Relaxed structures: Ta2O5

Biaxial strain was applied to Ta2O5 in the (100) plane. Positive strain is tensile. The atoms and the rest of the lattice relaxed, so that the only stress is the imposed one.

Ta2O5 (Pmmn), -1.5% biaxial strain in the (100) plane, relaxed in PBEsol (VASP):
{"group": "Pmmn", "origin": 2, "cell": {"a": 3.886, "b": 12.819, "c": 3.81}, "sites": [["O", "2a", 0.25, 0.25, 0.9999], ["O", "4e", 0.25, 0.0957, 0.4998], ["O", "4e", 0.25, 0.5672, 0], ["Ta", "4e", 0.25, 0.1024, 0.9996]]}

Ta2O5 (Pmmn), +1.5% biaxial strain in the (100) plane, relaxed in PBEsol (VASP):
{"group": "Pmmn", "origin": 2, "cell": {"a": 3.8, "b": 13.209, "c": 3.926}, "sites": [["O", "2a", 0.25, 0.25, 0.9924], ["O", "4e", 0.25, 0.1031, 0.4907], ["O", "4e", 0.25, 0.5632, 0.0019], ["Ta", "4e", 0.25, 0.1052, 0.9664]]}

Ta2O5 (Pmmn), +3% biaxial strain in the (100) plane, relaxed in PBEsol (VASP):
{"group": "Pmmn", "origin": 2, "cell": {"a": 3.758, "b": 13.404, "c": 3.984}, "sites": [["O", "2a", 0.25, 0.25, 0.9907], ["O", "4e", 0.25, 0.1051, 0.4926], ["O", "4e", 0.25, 0.5623, 0], ["Ta", "4e", 0.25, 0.1066, 0.9564]]}

Ta2O5 (Pmmn), +3% biaxial strain in the (100) plane, other dimensions held, relaxed in PBEsol (VASP):
{"group": "Pmmn", "origin": 2, "cell": {"a": 3.845, "b": 13.404, "c": 3.984}, "sites": [["O", "2a", 0.25, 0.25, 0.9918], ["O", "4e", 0.25, 0.1037, 0.4954], ["O", "4e", 0.25, 0.5633, 0.0017], ["Ta", "4e", 0.25, 0.1055, 0.9599]]}
